Relaxed structures: VIn4

In VIn4, every In atom was replaced by Al or Si. Each began in the structure of VIn4, and the atoms and the lattice relaxed within its symmetry.

VIn4 (Im-3m), spin-polarized, relaxed in LDA (Quantum ESPRESSO):
{"group": "Im-3m", "cell": {"a": 6.178}, "sites": [["In", "8c", 0.25, 0.25, 0.25], ["V", "2a", 0, 0, 0]]}

VIn4 (Im-3m), spin-polarized, relaxed in mBEEF (VASP):
{"group": "Im-3m", "cell": {"a": 6.317}, "sites": [["In", "8c", 0.25, 0.25, 0.25], ["V", "2a", 0, 0, 0]]}

VAl4 (Im-3m), spin-polarized, relaxed in r2SCAN (VASP):
{"group": "Im-3m", "cell": {"a": 5.835}, "sites": [["Al", "8c", 0.25, 0.25, 0.25], ["V", "2a", 0, 0, 0]]}

VAl4 (Im-3m), spin-polarized, relaxed in PBEsol (GPAW):
{"group": "Im-3m", "cell": {"a": 5.812}, "sites": [["Al", "8c", 0.25, 0.25, 0.25], ["V", "2a", 0, 0, 0]]}

VAl4 (Im-3m), spin-polarized, relaxed in LDA (Quantum ESPRESSO):
{"group": "Im-3m", "cell": {"a": 5.752}, "sites": [["Al", "8c", 0.25, 0.25, 0.25], ["V", "2a", 0, 0, 0]]}

VAl4 (Im-3m), spin-polarized, relaxed in mBEEF (VASP):
{"group": "Im-3m", "cell": {"a": 5.813}, "sites": [["Al", "8c", 0.25, 0.25, 0.25], ["V", "2a", 0, 0, 0]]}

VSi4 (Im-3m), unstable to distortion according to a learned potential, relaxed in PBEsol (GPAW):
{"group": "Im-3m", "cell": {"a": 5.403}, "sites": [["Si", "8c", 0.25, 0.25, 0.25], ["V", "2a", 0, 0, 0]]}

VSi4 (Im-3m), unstable to distortion according to a learned potential, relaxed in LDA (Quantum ESPRESSO):
{"group": "Im-3m", "cell": {"a": 5.357}, "sites": [["Si", "8c", 0.25, 0.25, 0.25], ["V", "2a", 0, 0, 0]]}

VSi4 (Im-3m), unstable to distortion according to a learned potential, relaxed in mBEEF (VASP):
{"group": "Im-3m", "cell": {"a": 5.362}, "sites": [["Si", "8c", 0.25, 0.25, 0.25], ["V", "2a", 0, 0, 0]]}
